Orthorhombic Ga2ZrWO8 from first principles

Ga2ZrWO8 was derived from Mn2ZrWO8 (Amm2; itself made from CrVO4 by substitution) by replacing Mn by Ga.

Method
The DFT code relaxed the cell in PBE, with the DFT code's soft PAW datasets, plane waves to 420 eV, Gaussian smearing of 0.1 eV. That geometry also served for the hybrid HSE06 and r2SCAN.

Computing times, on virtual CPUs of a shared Intel Xeon (Granite Rapids) server
Method | k-points | One run
PBE | 5×7×7 | 3 min on 1 CPU
r2SCAN | 5×7×7 | 2.2 min on 1 CPU
HSE06 | 3×4×4 | 1.8 min on 4 CPUs
One run is the wall time to compute the 12-atom cell from scratch, at fixed geometry with those k-points, plus any analysis of its bands, orbitals and charges, which differs between methods.

The cell's proportions changed by 25% as it relaxed. A machine-learned potential finds that this structure, once disturbed, distorts and gains at least 48 meV per atom. Spin-orbit coupling is left out of the properties listed below, though the crystal holds W.

Properties
Property | Method and value
Band gap (eV) | PBE gives 3.25, HSE06 gives 4.86, r2SCAN gives 3.76
Formation energy (eV/atom) | PBE gives −2.130
Volume per atom (Å³) | PBE gives 18.67
Harmonic-mean electron mass (m_e) | PBE gives 0.961

In PBE the gap is nearly direct; the valence edge is mainly O p. The machine-learned potential PET-OMat-S has no result, as it relaxes the crystal to another structure.

Structure
data_Ga2ZrWO8
_symmetry_space_group_name_H-M 'Amm2'
_symmetry_Int_Tables_number 38
_cell_length_a 8.27
_cell_length_b 6.221
_cell_length_c 8.71
_cell_angle_alpha 90
_cell_angle_beta 90
_cell_angle_gamma 90
loop_
_atom_site_label
_atom_site_fract_x
_atom_site_fract_y
_atom_site_fract_z
O1 0.5 0.2849 0.4336
O2 0 0.2786 0.0848
O3 0.3174 0 0.1801
O4 0.1901 0 0.818
Ga1 0.3327 0 0.9727
Zr1 0.5 0 0.3153
W1 0 0 0.7063

Zr has 4 O at 1.92 to 2.05 Å; Ga has 4 O at 1.79 to 1.95 Å; W has 4 O at 1.74 to 1.85 Å.